Relaxed structures: Zn8AlGa

Biaxial strain was applied to Zn8AlGa in the (001) plane. Positive strain is tensile. Indices refer to the conventional cell of the ordered crystal (C2/m). The atoms and the rest of the lattice relaxed, so that the only stress is the imposed one.

Zn8AlGa (C2/m), relaxed in r2SCAN:
{"group": "C2/m", "cell": {"a": 22.261, "b": 2.854, "c": 4.671, "beta": 92.42}, "sites": [["Al", "2d", 0, 0.5, 0.5], ["Ga", "2a", 0, 0, 0], ["Zn", "4i", 0.1024, 0, 0.6954], ["Zn", "4i", 0.1037, 0.5, 0.2011], ["Zn", "4i", 0.2005, 0.5, 0.8974], ["Zn", "4i", 0.2014, 0, 0.3985]]}

Zn8AlGa (C2/m), relaxed in PBEsol:
{"group": "C2/m", "cell": {"a": 22.204, "b": 2.842, "c": 4.66, "beta": 92.52}, "sites": [["Al", "2d", 0, 0.5, 0.5], ["Ga", "2a", 0, 0, 0], ["Zn", "4i", 0.1028, 0, 0.6962], ["Zn", "4i", 0.1039, 0.5, 0.201], ["Zn", "4i", 0.2006, 0.5, 0.8977], ["Zn", "4i", 0.2015, 0, 0.3985]]}

Zn8AlGa (C2/m), relaxed in r2SCAN+D4:
{"group": "C2/m", "cell": {"a": 22.147, "b": 2.838, "c": 4.654, "beta": 92.54}, "sites": [["Al", "2d", 0, 0.5, 0.5], ["Ga", "2a", 0, 0, 0], ["Zn", "4i", 0.1023, 0, 0.6958], ["Zn", "4i", 0.1036, 0.5, 0.2013], ["Zn", "4i", 0.2004, 0.5, 0.8976], ["Zn", "4i", 0.2014, 0, 0.3987]]}

Zn8AlGa (C2/m), relaxed in HISS:
{"group": "C2/m", "cell": {"a": 22.519, "b": 2.873, "c": 4.747, "beta": 92.43}, "sites": [["Al", "2d", 0, 0.5, 0.5], ["Ga", "2a", 0, 0, 0], ["Zn", "4i", 0.1012, 0, 0.6936], ["Zn", "4i", 0.1023, 0.5, 0.1985], ["Zn", "4i", 0.2, 0.5, 0.8971], ["Zn", "4i", 0.2009, 0, 0.3972]]}

Zn8AlGa (C2/m), relaxed in HSE06 (doubtful: it relaxed to a cell whose proportions differ from the given one's by over 8%):
{"group": "C2/m", "cell": {"a": 23.609, "b": 2.797, "c": 4.731, "beta": 92.59}, "sites": [["Al", "2d", 0, 0.5, 0.5], ["Ga", "2a", 0, 0, 0], ["Zn", "4i", 0.1014, 0, 0.6927], ["Zn", "4i", 0.1029, 0.5, 0.1969], ["Zn", "4i", 0.2002, 0.5, 0.896], ["Zn", "4i", 0.201, 0, 0.3973]]}

Zn8AlGa (C2/m), -0.5% biaxial strain in the (001) plane, relaxed in r2SCAN:
{"group": "C2/m", "cell": {"a": 22.147, "b": 2.839, "c": 4.692, "beta": 92.62}, "sites": [["Al", "2d", 0, 0.5, 0.5], ["Ga", "2a", 0, 0, 0], ["Zn", "4i", 0.1024, 0, 0.6952], ["Zn", "4i", 0.1036, 0.5, 0.2009], ["Zn", "4i", 0.2005, 0.5, 0.8974], ["Zn", "4i", 0.2014, 0, 0.3985]]}

Zn8AlGa (C2/m), -0.5% biaxial strain in the (001) plane, relaxed in PBEsol:
{"group": "C2/m", "cell": {"a": 22.093, "b": 2.827, "c": 4.68, "beta": 92.69}, "sites": [["Al", "2d", 0, 0.5, 0.5], ["Ga", "2a", 0, 0, 0], ["Zn", "4i", 0.1028, 0, 0.6962], ["Zn", "4i", 0.1039, 0.5, 0.2009], ["Zn", "4i", 0.2007, 0.5, 0.8977], ["Zn", "4i", 0.2015, 0, 0.3985]]}

Zn8AlGa (C2/m), -0.5% biaxial strain in the (001) plane, relaxed in r2SCAN+D4:
{"group": "C2/m", "cell": {"a": 22.033, "b": 2.824, "c": 4.675, "beta": 92.73}, "sites": [["Al", "2d", 0, 0.5, 0.5], ["Ga", "2a", 0, 0, 0], ["Zn", "4i", 0.1023, 0, 0.6958], ["Zn", "4i", 0.1035, 0.5, 0.2014], ["Zn", "4i", 0.2005, 0.5, 0.8977], ["Zn", "4i", 0.2014, 0, 0.3988]]}

Zn8AlGa (C2/m), -0.5% biaxial strain in the (001) plane, relaxed in HISS:
{"group": "C2/m", "cell": {"a": 22.396, "b": 2.86, "c": 4.764, "beta": 92.61}, "sites": [["Al", "2d", 0, 0.5, 0.5], ["Ga", "2a", 0, 0, 0], ["Zn", "4i", 0.1011, 0, 0.6937], ["Zn", "4i", 0.1022, 0.5, 0.199], ["Zn", "4i", 0.1999, 0.5, 0.8972], ["Zn", "4i", 0.2008, 0, 0.3975]]}

Zn8AlGa (C2/m), -0.5% biaxial strain in the (001) plane, relaxed in HSE06 (doubtful: it relaxed to a cell whose proportions differ from the given one's by over 8%):
{"group": "C2/m", "cell": {"a": 23.485, "b": 2.784, "c": 4.745, "beta": 92.77}, "sites": [["Al", "2d", 0, 0.5, 0.5], ["Ga", "2a", 0, 0, 0], ["Zn", "4i", 0.1013, 0, 0.6939], ["Zn", "4i", 0.1028, 0.5, 0.1981], ["Zn", "4i", 0.2002, 0.5, 0.8968], ["Zn", "4i", 0.201, 0, 0.3981]]}

Zn8AlGa (C2/m), -1% biaxial strain in the (001) plane, relaxed in r2SCAN:
{"group": "C2/m", "cell": {"a": 22.036, "b": 2.825, "c": 4.713, "beta": 92.79}, "sites": [["Al", "2d", 0, 0.5, 0.5], ["Ga", "2a", 0, 0, 0], ["Zn", "4i", 0.1024, 0, 0.6954], ["Zn", "4i", 0.1036, 0.5, 0.2011], ["Zn", "4i", 0.2005, 0.5, 0.8976], ["Zn", "4i", 0.2014, 0, 0.3985]]}

Zn8AlGa (C2/m), -1% biaxial strain in the (001) plane, relaxed in PBEsol:
{"group": "C2/m", "cell": {"a": 21.983, "b": 2.813, "c": 4.702, "beta": 92.82}, "sites": [["Al", "2d", 0, 0.5, 0.5], ["Ga", "2a", 0, 0, 0], ["Zn", "4i", 0.1028, 0, 0.696], ["Zn", "4i", 0.1039, 0.5, 0.2008], ["Zn", "4i", 0.2007, 0.5, 0.8977], ["Zn", "4i", 0.2015, 0, 0.3985]]}

Zn8AlGa (C2/m), -1% biaxial strain in the (001) plane, relaxed in r2SCAN+D4:
{"group": "C2/m", "cell": {"a": 21.923, "b": 2.81, "c": 4.698, "beta": 92.92}, "sites": [["Al", "2d", 0, 0.5, 0.5], ["Ga", "2a", 0, 0, 0], ["Zn", "4i", 0.1023, 0, 0.6957], ["Zn", "4i", 0.1035, 0.5, 0.2013], ["Zn", "4i", 0.2005, 0.5, 0.8978], ["Zn", "4i", 0.2014, 0, 0.3987]]}

Zn8AlGa (C2/m), -1% biaxial strain in the (001) plane, relaxed in HISS:
{"group": "C2/m", "cell": {"a": 22.283, "b": 2.845, "c": 4.778, "beta": 92.8}, "sites": [["Al", "2d", 0, 0.5, 0.5], ["Ga", "2a", 0, 0, 0], ["Zn", "4i", 0.101, 0, 0.6939], ["Zn", "4i", 0.1021, 0.5, 0.1991], ["Zn", "4i", 0.1998, 0.5, 0.8973], ["Zn", "4i", 0.2008, 0, 0.3975]]}

Zn8AlGa (C2/m), -1% biaxial strain in the (001) plane, relaxed in HSE06 (doubtful: it relaxed to a cell whose proportions differ from the given one's by over 8%):
{"group": "C2/m", "cell": {"a": 23.368, "b": 2.77, "c": 4.762, "beta": 92.97}, "sites": [["Al", "2d", 0, 0.5, 0.5], ["Ga", "2a", 0, 0, 0], ["Zn", "4i", 0.1012, 0, 0.6939], ["Zn", "4i", 0.1027, 0.5, 0.1986], ["Zn", "4i", 0.2001, 0.5, 0.897], ["Zn", "4i", 0.2009, 0, 0.3984]]}

Zn8AlGa (C2/m), -1.5% biaxial strain in the (001) plane, relaxed in r2SCAN:
{"group": "C2/m", "cell": {"a": 21.926, "b": 2.811, "c": 4.768, "beta": 93.48}, "sites": [["Al", "2d", 0, 0.5, 0.5], ["Ga", "2a", 0, 0, 0], ["Zn", "4i", 0.1025, 0, 0.6962], ["Zn", "4i", 0.1036, 0.5, 0.2021], ["Zn", "4i", 0.2006, 0.5, 0.8986], ["Zn", "4i", 0.2015, 0, 0.3993]]}

Zn8AlGa (C2/m), -1.5% biaxial strain in the (001) plane, relaxed in PBEsol:
{"group": "C2/m", "cell": {"a": 21.874, "b": 2.799, "c": 4.768, "beta": 93.76}, "sites": [["Al", "2d", 0, 0.5, 0.5], ["Ga", "2a", 0, 0, 0], ["Zn", "4i", 0.103, 0, 0.6973], ["Zn", "4i", 0.1039, 0.5, 0.2025], ["Zn", "4i", 0.2009, 0.5, 0.8992], ["Zn", "4i", 0.2016, 0, 0.3997]]}

Zn8AlGa (C2/m), -1.5% biaxial strain in the (001) plane, relaxed in r2SCAN+D4:
{"group": "C2/m", "cell": {"a": 21.814, "b": 2.796, "c": 4.749, "beta": 93.55}, "sites": [["Al", "2d", 0, 0.5, 0.5], ["Ga", "2a", 0, 0, 0], ["Zn", "4i", 0.1025, 0, 0.6965], ["Zn", "4i", 0.1035, 0.5, 0.2024], ["Zn", "4i", 0.2006, 0.5, 0.8988], ["Zn", "4i", 0.2014, 0, 0.3994]]}

Zn8AlGa (C2/m), -1.5% biaxial strain in the (001) plane, relaxed in HISS:
{"group": "C2/m", "cell": {"a": 22.176, "b": 2.831, "c": 4.867, "beta": 94.14}, "sites": [["Al", "2d", 0, 0.5, 0.5], ["Ga", "2a", 0, 0, 0], ["Zn", "4i", 0.1012, 0, 0.6977], ["Zn", "4i", 0.1021, 0.5, 0.2028], ["Zn", "4i", 0.1999, 0.5, 0.8999], ["Zn", "4i", 0.2007, 0, 0.3998]]}

Zn8AlGa (C2/m), -1.5% biaxial strain in the (001) plane, relaxed in HSE06 (doubtful: it relaxed to a cell whose proportions differ from the given one's by over 8%):
{"group": "C2/m", "cell": {"a": 23.256, "b": 2.756, "c": 4.826, "beta": 94.53}, "sites": [["Al", "2d", 0, 0.5, 0.5], ["Ga", "2a", 0, 0, 0], ["Zn", "4i", 0.1012, 0, 0.7006], ["Zn", "4i", 0.1027, 0.5, 0.2053], ["Zn", "4i", 0.2001, 0.5, 0.9011], ["Zn", "4i", 0.2009, 0, 0.4026]]}

Zn8AlGa (C2/m), -1.5% biaxial strain in the (001) plane, other dimensions held, relaxed in r2SCAN:
{"group": "C2/m", "cell": {"a": 21.924, "b": 2.811, "c": 4.671, "beta": 92.39}, "sites": [["Al", "2d", 0, 0.5, 0.5], ["Ga", "2a", 0, 0, 0], ["Zn", "4i", 0.1023, 0, 0.6958], ["Zn", "4i", 0.1035, 0.5, 0.2012], ["Zn", "4i", 0.2004, 0.5, 0.8976], ["Zn", "4i", 0.2014, 0, 0.3986]]}

Zn8AlGa (C2/m), -1.5% biaxial strain in the (001) plane, other dimensions held, relaxed in PBEsol:
{"group": "C2/m", "cell": {"a": 21.871, "b": 2.799, "c": 4.66, "beta": 92.55}, "sites": [["Al", "2d", 0, 0.5, 0.5], ["Ga", "2a", 0, 0, 0], ["Zn", "4i", 0.1027, 0, 0.6968], ["Zn", "4i", 0.1037, 0.5, 0.2014], ["Zn", "4i", 0.2007, 0.5, 0.898], ["Zn", "4i", 0.2015, 0, 0.3988]]}

Zn8AlGa (C2/m), -1.5% biaxial strain in the (001) plane, other dimensions held, relaxed in r2SCAN+D4:
{"group": "C2/m", "cell": {"a": 21.812, "b": 2.796, "c": 4.655, "beta": 92.5}, "sites": [["Al", "2d", 0, 0.5, 0.5], ["Ga", "2a", 0, 0, 0], ["Zn", "4i", 0.1022, 0, 0.6959], ["Zn", "4i", 0.1034, 0.5, 0.2013], ["Zn", "4i", 0.2004, 0.5, 0.8978], ["Zn", "4i", 0.2014, 0, 0.3987]]}

Zn8AlGa (C2/m), -1.5% biaxial strain in the (001) plane, other dimensions held, relaxed in HISS:
{"group": "C2/m", "cell": {"a": 22.17, "b": 2.831, "c": 4.746, "beta": 92.35}, "sites": [["Al", "2d", 0, 0.5, 0.5], ["Ga", "2a", 0, 0, 0], ["Zn", "4i", 0.101, 0, 0.6937], ["Zn", "4i", 0.1021, 0.5, 0.1988], ["Zn", "4i", 0.1998, 0.5, 0.897], ["Zn", "4i", 0.2008, 0, 0.3974]]}

Zn8AlGa (C2/m), -1.5% biaxial strain in the (001) plane, other dimensions held, relaxed in HSE06 (doubtful: it relaxed to a cell whose proportions differ from the given one's by over 8%):
{"group": "C2/m", "cell": {"a": 23.249, "b": 2.756, "c": 4.73, "beta": 92.54}, "sites": [["Al", "2d", 0, 0.5, 0.5], ["Ga", "2a", 0, 0, 0], ["Zn", "4i", 0.1012, 0, 0.6941], ["Zn", "4i", 0.1027, 0.5, 0.1986], ["Zn", "4i", 0.2001, 0.5, 0.897], ["Zn", "4i", 0.2009, 0, 0.3983]]}
